Crystal record: Ti3GaC (C2/m)

The starting structure is a calculated one from the Alexandria database (agm003052412).

r2SCAN: meta-GGA DFT (our DFT code), gave the structure
HSE06: hybrid DFT (our DFT code), at the r2SCAN geometry
PBEsol: plane-wave DFT (our DFT code), relaxed for itself

Computing times, on virtual CPUs of a shared AMD EPYC server
Method | k-points | One run
r2SCAN (our DFT code) | 12×12×4 | 1.7 min on 2 CPUs
r2SCAN (VASP) | 12×12×4 | not given
PBEsol (our DFT code) | 12×12×4 | 97 s on 1 CPU
OFR2 (VASP) | 12×12×4 | not given
HSE06 (our DFT code) | 11×11×4 | 2.9 min on 12 CPUs
One run is the wall time to compute the 10-atom cell from scratch, at fixed geometry with those k-points, plus any analysis of its bands, orbitals and charges, which differs between methods.

The formation energy's elemental references include diamond-cubic C. HSE06 tends to make a metal's bands too wide and its moments too large, so a GGA is often nearer to measurement. The density of states is a broadened average over interpolated bands, and can be 20% or more from the value at the Fermi level itself.

The crystal is monoclinic (C2/m). Its primitive cell in JSON:
{"lattice_angstrom": [[5.3227, -1.5563, 0.0051], [5.3227, 1.5563, 0.0051], [-2.2086, 0.0, 8.5694]], "species": ["C", "C", "Ti", "Ti", "Ti", "Ti", "Ti", "Ti", "Ga", "Ga"], "fractional": [[0.2689, 0.2689, 0.8536], [0.7311, 0.7311, 0.1464], [0.1043, 0.1043, 0.1676], [0.8957, 0.8957, 0.8324], [0.1863, 0.1863, 0.612], [0.8137, 0.8137, 0.388], [0.3514, 0.3514, 0.0971], [0.6486, 0.6486, 0.9029], [0.464, 0.464, 0.6222], [0.536, 0.536, 0.3778]]}

Property | Method and value
Formation energy (eV/atom) | r2SCAN gives −0.712, PBEsol gives −0.659
Volume per atom (Å³) | r2SCAN gives 14.20, PBEsol gives 13.89
Bulk modulus (GPa) | PBEsol gives 148
Density of states at E_F (states/eV per atom) | r2SCAN gives 0.69, HSE06 gives 0.48, PBEsol gives 0.81
Shear modulus (GPa) | PBEsol gives 95
Debye temperature from elasticity (K) | PBEsol gives 577

It has no band gap in r2SCAN, and the states at the Fermi level are mainly Ti d. It has none in HSE06 either.

At 0 K, PBEsol finds no imaginary vibration at the zone centre.